Relaxed structures: CdTeMoO6

Biaxial strain was applied to CdTeMoO6 in the (001) plane. Positive strain is tensile. The atoms and the rest of the lattice relaxed, so that the only stress is the imposed one.

CdTeMoO6 (P-421m), -2.4% biaxial strain in the (001) plane, relaxed in rev-vdW-DF2 (VASP):
{"group": "P-42_1m", "cell": {"a": 5.174, "c": 9.222}, "sites": [["Cd", "2b", 0, 0, 0.5], ["Mo", "2c", 0, 0.5, 0.8189], ["O", "4e", 0.1875, 0.3125, 0.9335], ["O", "4e", 0.1991, 0.6991, 0.3696], ["O", "4e", 0.2177, 0.7177, 0.716], ["Te", "2c", 0, 0.5, 0.2334]]}

CdTeMoO6 (P-421m), -1.2% biaxial strain in the (001) plane, relaxed in rev-vdW-DF2 (VASP):
{"group": "P-42_1m", "cell": {"a": 5.237, "c": 9.138}, "sites": [["Cd", "2b", 0, 0, 0.5], ["Mo", "2c", 0, 0.5, 0.8178], ["O", "4e", 0.185, 0.315, 0.9336], ["O", "4e", 0.1971, 0.6971, 0.3713], ["O", "4e", 0.2175, 0.7175, 0.7157], ["Te", "2c", 0, 0.5, 0.2345]]}

CdTeMoO6 (P-421m), +1.2% biaxial strain in the (001) plane, relaxed in rev-vdW-DF2 (VASP):
{"group": "P-42_1m", "cell": {"a": 5.364, "c": 8.983}, "sites": [["Cd", "2b", 0, 0, 0.5], ["Mo", "2c", 0, 0.5, 0.8157], ["O", "4e", 0.18, 0.32, 0.9337], ["O", "4e", 0.1929, 0.6929, 0.3748], ["O", "4e", 0.2166, 0.7166, 0.715], ["Te", "2c", 0, 0.5, 0.2371]]}

CdTeMoO6 (P-421m), +2.4% biaxial strain in the (001) plane, relaxed in rev-vdW-DF2 (VASP):
{"group": "P-42_1m", "cell": {"a": 5.428, "c": 8.908}, "sites": [["Cd", "2b", 0, 0, 0.5], ["Mo", "2c", 0, 0.5, 0.8148], ["O", "4e", 0.1777, 0.3223, 0.934], ["O", "4e", 0.1908, 0.6908, 0.3766], ["O", "4e", 0.2159, 0.7159, 0.7146], ["Te", "2c", 0, 0.5, 0.2383]]}

CdTeMoO6 (P-421m), +2.4% biaxial strain in the (001) plane, other dimensions held, relaxed in rev-vdW-DF2 (VASP):
{"group": "P-42_1m", "cell": {"a": 5.428, "c": 9.058}, "sites": [["Cd", "2b", 0, 0, 0.5], ["Mo", "2c", 0, 0.5, 0.8133], ["O", "4e", 0.1781, 0.3219, 0.9299], ["O", "4e", 0.1902, 0.6902, 0.3782], ["O", "4e", 0.216, 0.716, 0.7142], ["Te", "2c", 0, 0.5, 0.2415]]}
